Relaxed structures: Rh

In pure Rh, a fraction x of the Rh atoms was replaced by Ag. Every composition used one cell of 4 atoms, and the atoms and the lattice relaxed.

AgRh3 (Pm-3m), relaxed in PBEsol (VASP):
{"group": "Pm-3m", "cell": {"a": 3.847}, "sites": [["Ag", "1a", 0, 0, 0], ["Rh", "3c", 0, 0.5, 0.5]]}

AgRh3 (Pm-3m), relaxed in PBE (GPAW):
{"group": "Pm-3m", "cell": {"a": 3.914}, "sites": [["Ag", "1a", 0, 0, 0], ["Rh", "3c", 0, 0.5, 0.5]]}

AgRh (P4/mmm), spin-polarized, relaxed in PBE (GPAW):
{"group": "P4/mmm", "cell": {"a": 2.733, "c": 4.276}, "sites": [["Ag", "1a", 0, 0, 0], ["Rh", "1d", 0.5, 0.5, 0.5]]}

Ag3Rh (Pm-3m), relaxed in PBE (GPAW):
{"group": "Pm-3m", "cell": {"a": 4.067}, "sites": [["Ag", "3d", 0, 0, 0.5], ["Rh", "1b", 0.5, 0.5, 0.5]]}
